Relaxed structures: Mg2Zn3O5

A uniaxial stress strained Mg2Zn3O5 along [001]. Positive strain is tensile. The atoms and the rest of the lattice relaxed, so that the only stress is the imposed one.

Mg2Zn3O5 (I-4m2), -1.5% uniaxial strain along [001], relaxed in PBEsol (VASP):
{"group": "I-4m2", "cell": {"a": 3.258, "c": 22.308}, "sites": [["Mg", "4e", 0, 0, 0.3004], ["O", "2d", 0, 0.5, 0.75], ["O", "4f", 0, 0.5, 0.1503], ["O", "4f", 0, 0.5, 0.55], ["Zn", "2b", 0, 0, 0.5], ["Zn", "4e", 0, 0, 0.1001]]}

Mg2Zn3O5 (I-4m2), -0.75% uniaxial strain along [001], relaxed in PBEsol (VASP):
{"group": "I-4m2", "cell": {"a": 3.247, "c": 22.478}, "sites": [["Mg", "4e", 0, 0, 0.3004], ["O", "2d", 0, 0.5, 0.75], ["O", "4f", 0, 0.5, 0.1503], ["O", "4f", 0, 0.5, 0.55], ["Zn", "2b", 0, 0, 0.5], ["Zn", "4e", 0, 0, 0.1001]]}

Mg2Zn3O5 (I-4m2), +0.75% uniaxial strain along [001], relaxed in PBEsol (VASP):
{"group": "I-4m2", "cell": {"a": 3.227, "c": 22.817}, "sites": [["Mg", "4e", 0, 0, 0.3004], ["O", "2d", 0, 0.5, 0.75], ["O", "4f", 0, 0.5, 0.1503], ["O", "4f", 0, 0.5, 0.55], ["Zn", "2b", 0, 0, 0.5], ["Zn", "4e", 0, 0, 0.1001]]}

Mg2Zn3O5 (I-4m2), +1.5% uniaxial strain along [001], relaxed in PBEsol (VASP):
{"group": "I-4m2", "cell": {"a": 3.216, "c": 22.987}, "sites": [["Mg", "4e", 0, 0, 0.1996], ["O", "2c", 0, 0.5, 0.25], ["O", "4f", 0, 0.5, 0.05], ["O", "4f", 0, 0.5, 0.6503], ["Zn", "2a", 0, 0, 0], ["Zn", "4e", 0, 0, 0.3999]]}

Mg2Zn3O5 (I-4m2), +1.5% uniaxial strain along [001], other dimensions held, relaxed in PBEsol (VASP):
{"group": "I-4m2", "cell": {"a": 3.237, "c": 22.987}, "sites": [["Mg", "4e", 0, 0, 0.1996], ["O", "2c", 0, 0.5, 0.25], ["O", "4f", 0, 0.5, 0.0499], ["O", "4f", 0, 0.5, 0.6503], ["Zn", "2a", 0, 0, 0], ["Zn", "4e", 0, 0, 0.4]]}
